Crystal record: W5MoC6 (R3)

W5MoC6 was derived from W5MoN6 (R3; itself made from WN by substitution) by replacing N by C.

VASP relaxed the cell in r2SCAN, with PBE PAW potentials (C, Mo_sv, W_sv), a 520 eV cutoff, Gaussian smearing of 0.1 eV. A copy was also relaxed with PBEsol (VASP) and the machine-learned potential PET-OMAD-S.

Computing times, on virtual CPUs of a shared Intel Xeon server
Method | k-points | One run
r2SCAN (VASP) | 7×7×7 | not given
r2SCAN (GPAW) | 7×7×7 | 14 min on 8 CPUs
PBEsol (VASP) | 7×7×7 | not given
SCAN (VASP) | 7×7×7 | not given
PET-OMAD-S | n/a | under 1 s on 1 CPU
One run is the wall time to compute the 12-atom cell from scratch, at fixed geometry with those k-points, plus any analysis of its bands, orbitals and charges, which differs between methods.

The formation energy's elemental references include diamond-cubic C. The density of states is a broadened average over interpolated bands, and can be 20% or more from the value at the Fermi level itself.

{"space_group": "R3 (No. 146, hexagonal axes)", "abc_angstrom": [5.414, 5.414, 17.852], "angles": [90, 90, 120], "sites": [["C", "9b", 0.3333, 0.3335, 0.3262], ["C", "3a", 0, 0, 0.8257], ["C", "3a", 0, 0, 0.1605], ["C", "3a", 0, 0, 0.4925], ["Mo", "3a", 0, 0, 0.0502], ["W", "9b", 0.6665, 0.0004, 0.2155], ["W", "3a", 0, 0, 0.7147], ["W", "3a", 0, 0, 0.3814]]}

At 0 K, PET-OMAD-S finds almost no stiffness against one strain. In r2SCAN it is unstable against its elements.

Property | r2SCAN | PBEsol | PET-OMAD-S
Formation energy (eV/atom) | 0.402 | 0.468 | 0.513
Volume per atom (Å³) | 12.59 | 12.37 | 12.50
Density of states within 0.4 eV of E_F (states/eV per atom) | 0.29 | 0.30 | n/a

It has no band gap in r2SCAN, and the states at the Fermi level are mainly W d and Mo d.